Relaxed structures: In2Ga3PAs4

In In2Ga3PAs4, every P atom was replaced by N or Sb. Each began in the structure of In2Ga3PAs4, and the atoms and the lattice relaxed within its symmetry.

In2Ga3PAs4 (R3m), relaxed in LDA (CP2K):
{"group": "R3m", "cell": {"a": 4.066, "c": 49.94}, "sites": [["As", "3a", 0, 0, 0.0519], ["As", "3a", 0, 0, 0.2527], ["As", "3a", 0, 0, 0.4495], ["As", "3a", 0, 0, 0.8469], ["Ga", "3a", 0, 0, 0.4007], ["Ga", "3a", 0, 0, 0.6016], ["Ga", "3a", 0, 0, 0.7983], ["In", "3a", 0, 0, 0.2005], ["In", "3a", 0, 0, 0.9995], ["P", "3a", 0, 0, 0.6484]]}

In2Ga3NAs4 (R3m), relaxed in r2SCAN (VASP):
{"group": "R3m", "cell": {"a": 3.979, "c": 48.824}, "sites": [["As", "3a", 0, 0, 0.152], ["As", "3a", 0, 0, 0.5521], ["As", "3a", 0, 0, 0.7426], ["As", "3a", 0, 0, 0.9527], ["Ga", "3a", 0, 0, 0.2018], ["Ga", "3a", 0, 0, 0.3916], ["Ga", "3a", 0, 0, 0.6024], ["In", "3a", 0, 0, 0.0069], ["In", "3a", 0, 0, 0.7962], ["N", "3a", 0, 0, 0.3518]]}

In2Ga3NAs4 (R3m), relaxed in LDA (CP2K):
{"group": "R3m", "cell": {"a": 3.937, "c": 48.533}, "sites": [["As", "3a", 0, 0, 0.1521], ["As", "3a", 0, 0, 0.5523], ["As", "3a", 0, 0, 0.7425], ["As", "3a", 0, 0, 0.9528], ["Ga", "3a", 0, 0, 0.202], ["Ga", "3a", 0, 0, 0.3914], ["Ga", "3a", 0, 0, 0.6025], ["In", "3a", 0, 0, 0.007], ["In", "3a", 0, 0, 0.7958], ["N", "3a", 0, 0, 0.3516]]}
